Relaxed structures: LaPtGe

Films of LaPtGe with (110) faces were cut to different thicknesses. Each has the bulk's composition, and bare surfaces. Indices refer to the conventional cell of the ordered crystal (I41md). The in-plane lattice was held at the bulk's, and all atoms relaxed.

LaPtGe (I41md), relaxed in PBE (Quantum ESPRESSO):
{"group": "I4_1md", "cell": {"a": 4.303, "c": 15.11}, "sites": [["Ge", "4a", 0, 0, 0.0808], ["La", "4a", 0, 0, 0.5005], ["Pt", "4a", 0, 0, 0.9147]]}

The (110) surface of LaPtGe (I41md), 4.6 Å film, relaxed in PBE (Quantum ESPRESSO):
9
Lattice="8.1448 -0.003 0 -2.2714 5.6458 0 0 0 16.0424" pbc="T T F"
La 2.808 3.011 6.54
Ge 0.444 5.47 6.604
Pt 5.098 0.502 7.021
La 0.054 0.022 8.021
Ge 6.163 2.479 8.021
Pt 0.257 3.383 8.021
Pt 4.025 3.168 9.022
Ge 1.837 2.007 9.438
La 1.84 5.418 9.502

The (110) surface of LaPtGe (I41md), 6.1 Å film, relaxed in PBE (Quantum ESPRESSO):
12
Lattice="8.1448 -0.003 0 -2.2714 5.6458 0 0 0 17.5636" pbc="T T F"
Ge 0.56 5.181 6.507
La 2.915 2.878 6.721
Pt 5.13 0.343 6.819
Ge 5.98 2.418 7.851
La 0.056 0.042 8.017
Pt 0.156 3.289 8.084
La 4.128 0.041 9.547
Pt 4.228 3.288 9.48
Ge 1.908 2.42 9.713
Pt 1.057 0.345 10.745
La -1.157 2.879 10.842
Ge 4.632 5.18 11.057

The (110) surface of LaPtGe (I41md), 7.6 Å film, relaxed in PBE (Quantum ESPRESSO):
15
Lattice="8.1448 -0.003 0 -2.2714 5.6458 0 0 0 19.0848" pbc="T T F"
Ge 0.553 5.221 6.493
La 2.923 2.858 6.737
Pt 5.113 0.41 6.762
Ge 5.94 2.426 7.937
Pt 0.072 3.318 7.982
La 0.058 0.066 8.054
La 4.096 0.008 9.542
Ge 1.817 2.371 9.542
Pt 4.222 3.338 9.542
La -1.048 2.815 11.031
Pt 1.214 0.479 11.103
Ge 4.829 5.187 11.148
Pt 5.109 0.422 12.323
La 2.952 2.785 12.347
Ge 0.608 5.085 12.592
